Relaxed structures: Sr2MoO4

In Sr2MoO4, a fraction x of the Mo atoms was replaced by W. Every composition used one cell of 14 atoms with 2 of these sites, and the atoms and the lattice relaxed.

Sr2MoO4 (Fmmm), relaxed in r2SCAN (VASP):
{"group": "Fmmm", "cell": {"a": 5.513, "b": 5.517, "c": 12.956}, "sites": [["Mo", "4a", 0, 0, 0], ["O", "8e", 0.25, 0.25, 0], ["O", "8i", 0, 0, 0.1631], ["Sr", "8i", 0, 0, 0.3511]]}

Sr2MoO4 (Fmmm), relaxed in PBEsol (VASP):
{"group": "Fmmm", "cell": {"a": 5.488, "b": 5.494, "c": 12.825}, "sites": [["Mo", "4a", 0, 0, 0], ["O", "8e", 0.25, 0.25, 0], ["O", "8i", 0, 0, 0.1634], ["Sr", "8i", 0, 0, 0.3514]]}

Sr2MoO4 (Fmmm), relaxed in TM (VASP):
{"group": "Fmmm", "cell": {"a": 5.527, "b": 5.532, "c": 12.931}, "sites": [["Mo", "4a", 0, 0, 0], ["O", "8e", 0.25, 0.25, 0], ["O", "8i", 0, 0, 0.1636], ["Sr", "8i", 0, 0, 0.3518]]}

Sr2MoO4 (Fmmm), relaxed in AM05 (SIESTA):
{"group": "Fmmm", "cell": {"a": 5.503, "b": 5.506, "c": 12.869}, "sites": [["Mo", "4a", 0, 0, 0], ["O", "8e", 0.25, 0.25, 0], ["O", "8i", 0, 0, 0.1629], ["Sr", "8i", 0, 0, 0.3515]]}

Sr4MoWO8 (Cmmm), spin-polarized, unstable to distortion according to a learned potential, relaxed in PBEsol (VASP) (doubtful):
{"group": "Cmmm", "cell": {"a": 5.527, "b": 12.777, "c": 5.523}, "sites": [["Mo", "2c", 0, 0.5, 0.5], ["O", "4i", 0, 0.1615, 0], ["O", "4j", 0, 0.3349, 0.5], ["O", "8o", 0.248, 0, 0.2477], ["Sr", "4i", 0, 0.3519, 0], ["Sr", "4j", 0, 0.1484, 0.5], ["W", "2a", 0, 0, 0]]}

Sr4MoWO8 (Cmmm), spin-polarized, unstable to distortion according to a learned potential, relaxed in TM (VASP):
{"group": "Cmmm", "cell": {"a": 5.585, "b": 12.821, "c": 5.594}, "sites": [["Mo", "2c", 0, 0.5, 0.5], ["O", "4i", 0, 0.1606, 0], ["O", "4j", 0, 0.3341, 0.5], ["O", "8o", 0.2462, 0, 0.2451], ["Sr", "4i", 0, 0.353, 0], ["Sr", "4j", 0, 0.1473, 0.5], ["W", "2a", 0, 0, 0]]}

Sr4MoWO8 (Cmmm), spin-polarized, unstable to distortion according to a learned potential, relaxed in AM05 (SIESTA) (doubtful):
{"group": "Cmmm", "cell": {"a": 5.521, "b": 12.863, "c": 5.522}, "sites": [["Mo", "2c", 0, 0.5, 0.5], ["O", "4i", 0, 0.1614, 0], ["O", "4j", 0, 0.3356, 0.5], ["O", "8o", 0.2483, 0, 0.2478], ["Sr", "4i", 0, 0.3516, 0], ["Sr", "4j", 0, 0.1488, 0.5], ["W", "2a", 0, 0, 0]]}

Sr2WO4 (Fmmm), relaxed in r2SCAN (VASP):
{"group": "Fmmm", "cell": {"a": 5.535, "b": 5.545, "c": 12.939}, "sites": [["O", "8e", 0.25, 0.25, 0], ["O", "8i", 0, 0, 0.1632], ["Sr", "8i", 0, 0, 0.3509], ["W", "4a", 0, 0, 0]]}

Sr2WO4 (Fmmm), relaxed in PBEsol (VASP):
{"group": "Fmmm", "cell": {"a": 5.519, "b": 5.529, "c": 12.809}, "sites": [["O", "8e", 0.25, 0.25, 0], ["O", "8i", 0, 0, 0.1635], ["Sr", "8i", 0, 0, 0.3512], ["W", "4a", 0, 0, 0]]}

Sr2WO4 (Fmmm), relaxed in TM (VASP):
{"group": "Fmmm", "cell": {"a": 5.549, "b": 5.557, "c": 12.92}, "sites": [["O", "8e", 0.25, 0.25, 0], ["O", "8i", 0, 0, 0.1636], ["Sr", "8i", 0, 0, 0.3515], ["W", "4a", 0, 0, 0]]}

Sr2WO4 (Fmmm), relaxed in AM05 (SIESTA):
{"group": "Fmmm", "cell": {"a": 5.527, "b": 5.532, "c": 12.866}, "sites": [["O", "8e", 0.25, 0.25, 0], ["O", "8i", 0, 0, 0.1628], ["Sr", "8i", 0, 0, 0.3511], ["W", "4a", 0, 0, 0]]}
